Relaxed structures: TaWSe4

In TaWSe4, one Se atom in 16 (next to 3 Ta) was replaced by P or I. All runs used one cell of 24 atoms, in which the atoms and the lattice relaxed.

I substituting for Se (next to 3 Ta) in TaWSe4 (P-6m2), 1 in 16, relaxed in rev-vdW-DF2 (VASP):
{"group": "P3m1", "cell": {"a": 6.779, "c": 13.124}, "sites": [["I", "1a", 0, 0, 0.1409], ["Se", "1a", 0, 0, 0.8763], ["Se", "1b", "1/3", "2/3", 0.3763], ["Se", "1b", "1/3", "2/3", 0.629], ["Se", "3d", 0.0026, 0.5013, 0.8633], ["Se", "3d", 0.0027, 0.5014, 0.1269], ["Se", "3d", 0.3326, 0.1663, 0.6289], ["Se", "3d", 0.3347, 0.1674, 0.3768], ["Ta", "1b", "1/3", "2/3", 0.9944], ["Ta", "3d", 0.3554, 0.1777, 0.9947], ["W", "1a", 0, 0, 0.5024], ["W", "3d", 0.0004, 0.5002, 0.503]]}
